Relaxed structures: TaWS2Se2

In TaWS2Se2, one Ta atom in 4 was replaced by V, Cr or Sb. All runs used one cell of 24 atoms, in which the atoms and the lattice relaxed.

Cr substituting for Ta in TaWS2Se2 (P3m1), 1 in 4, spin-polarized, relaxed in PBE+D3(BJ) (GPAW):
{"group": "P3m1", "cell": {"a": 6.531, "c": 12.353}, "sites": [["Cr", "1a", 0, 0, 0.2598], ["S", "1a", 0, 0, 0.6165], ["S", "1c", "2/3", "1/3", 0.386], ["S", "3d", 0.1598, 0.3196, 0.3826], ["S", "3d", 0.5001, 0.0003, 0.6165], ["Se", "1a", 0, 0, 0.877], ["Se", "1c", "2/3", "1/3", 0.1209], ["Se", "3d", 0.0003, 0.5001, 0.8774], ["Se", "3d", 0.1616, 0.3233, 0.1221], ["Ta", "3d", 0.0029, 0.5015, 0.262], ["W", "1c", "2/3", "1/3", 0.7397], ["W", "3d", 0.1666, 0.3333, 0.7394]]}

Sb substituting for Ta in TaWS2Se2 (P3m1), 1 in 4, relaxed in PBE+D3(BJ) (GPAW):
{"group": "P3m1", "cell": {"a": 6.649, "c": 12.435}, "sites": [["S", "1a", 0, 0, 0.6185], ["S", "1c", "2/3", "1/3", 0.3815], ["S", "3d", 0.1775, 0.3551, 0.3915], ["S", "3d", 0.5003, 0.0005, 0.6186], ["Sb", "1a", 0, 0, 0.2646], ["Se", "1a", 0, 0, 0.8743], ["Se", "1c", "2/3", "1/3", 0.125], ["Se", "3d", 0.1772, 0.3544, 0.1145], ["Se", "3d", 0.5002, 0.0004, 0.8743], ["Ta", "3d", 0.0115, 0.5058, 0.261], ["W", "1c", "2/3", "1/3", 0.7391], ["W", "3d", "1/6", 0.3333, 0.739]]}
